Crystal record: W5RuNi2 (P-4m2)

This crystal was derived from W5MoAl2 (P-4m2) by replacing Al by Ni, then replacing Mo by Ru.

How was it computed?
Structure relaxed by r2SCAN in a DFT program. Relaxed separately: the hybrid HSE06, PBEsol and the machine-learned potential PET-OMat-S.

Computing times, on virtual CPUs of a shared AMD EPYC server
Method | k-points | One run
r2SCAN | 8×8×8 | 1.7 min on 1 CPU
PBEsol | 8×8×8 | 66 s on 1 CPU
r2SCAN+rVV10 | 8×8×8 | 54 s on 1 CPU
HSE06 | 7×7×7 | 61 s on 6 CPUs
HSEsol | 7×7×7 | 57 s on 6 CPUs
PET-OMat-S | n/a | under 1 s on 1 CPU
One run is the wall time to compute the 8-atom cell from scratch, at fixed geometry with those k-points, plus any analysis of its bands, orbitals and charges, which differs between methods.

The properties listed below are for a state with no moment on Ni. HSE06 tends to make a metal's bands too wide and its moments too large, so a GGA is often nearer to measurement. The density of states is a broadened average over interpolated bands, and can be 20% or more from the value at the Fermi level itself.

Where are the atoms?
The crystal is tetragonal (P-4m2). Its primitive cell in fractional coordinates:
a, b, c = 4.859, 4.859, 4.84 Å; α, β, γ = 90°, 90°, 90°
Ni 0.5 0 0.7441
Ni 0 0.5 0.2559
Ru 0 0 0.5
W 0 0 0
W 0.5 0.2506 0.2519
W 0.2506 0.5 0.7481
W 0.5 0.7494 0.2519
W 0.7494 0.5 0.7481

What does the calculation predict?
Method | Formation energy (eV/atom) | Volume per atom (Å³) | Bulk modulus (GPa) | Density of states at E_F (states/eV per atom)
r2SCAN | 0.114 | 14.29 | n/a | 0.79
HSE06 | 0.173 | 14.18 | n/a | 0.54
PBEsol | 0.074 | 14.13 | n/a | 0.81
PET-OMat-S | 0.110 | 14.63 | 274 | n/a

It has no band gap in r2SCAN, and the states at the Fermi level are mainly W d and Ni d. It has none in HSE06 or HSEsol either.

What is known of its stability?
At 0 K, PET-OMat-S finds no imaginary vibration in a supercell of 64 atoms. In r2SCAN it is unstable against its elements.